Trigonal Mn5Fe3 from first principles

This crystal was modelled from Cr (Pm-3n) by replacing Cr by Mn, then replacing 37.5% of the Mn by Fe in an ordered pattern.

How was it computed?
r2SCAN: meta-GGA DFT (our DFT code), gave the structure
PBEsol: plane-wave DFT (our DFT code), relaxed for itself
PBEsol+SOC: plane-wave DFT (VASP), at the r2SCAN geometry

Computing times, on virtual CPUs of a shared AMD EPYC server
Method | k-points | One run
r2SCAN (our DFT code) | 9×9×9 | 2.6 min on 2 CPUs
PBEsol (our DFT code) | 9×9×9 | 2.6 min on 1 CPU
PBEsol+SOC (VASP) | 9×9×9 | not given
LAK (VASP) | 9×9×9 | not given
PBEsol+DMFT (w2dynamics) | 10×10×10 | not given
One run is the wall time to compute the 8-atom cell from scratch, at fixed geometry with those k-points, plus any analysis of its bands, orbitals and charges, which differs between methods. DMFT's k-points and times are for primitive cells, which can have fewer atoms, and one run covers its bands and all the iterations of its loop.

r2SCAN tends to overstate a metal's moments. The formation energy's elemental references include antiferromagnetic fcc Mn. The spins were started parallel, and another order may lie lower.

Where are the atoms?
The crystal is trigonal (R32). Its primitive cell in extended XYZ format, in Å:
8
Lattice="4.6999 -0.0021 -0.0021 -0.0021 4.6999 0.0021 -0.0021 0.0021 4.6999" pbc="T T T"
Mn -0.004 4.701 4.701
Mn 2.347 2.351 2.351
Mn 3.522 4.688 2.361
Mn 2.336 1.176 4.688
Mn 0.009 2.361 1.176
Fe 1.172 4.689 2.363
Fe 2.335 3.526 4.689
Fe 0.009 2.363 3.526

What is known of its stability?
At 0 K, r2SCAN finds no imaginary vibration at the zone centre, though the machine-learned potential SevenNet-l3i5 finds almost no stiffness against one strain. In r2SCAN it is unstable against its elements.

What does the calculation predict?
Formation energy (eV/atom): PBEsol gives 0.059
Spin moment per atom (μB): PBEsol gives 0.93, PBEsol+SOC gives 1.34
Volume per atom (Å³): PBEsol gives 10.60
Bulk modulus (GPa): PBEsol gives 192

LAK in the program VASP disagrees on the spin moment per atom, giving 3.21 μB. The force field MEAM disagrees on the volume per atom, giving 12.34 Å³. The hybrid HSE06 in our DFT code has no result, as it relaxes the crystal to another structure. Dynamical mean-field theory (PBEsol+DMFT in w2dynamics; U = 6.6 eV and J = 0.82 eV on Fe d; U = 6 eV and J = 0.76 eV on Mn d) describes the paramagnet at 600 K. Such results depend on U and J. The paramagnet is a bad metal, in which d electrons of Mn scatter too strongly to form quasiparticles, so it has no mass enhancement. It has unscreened d moments of up to 2.9 μB.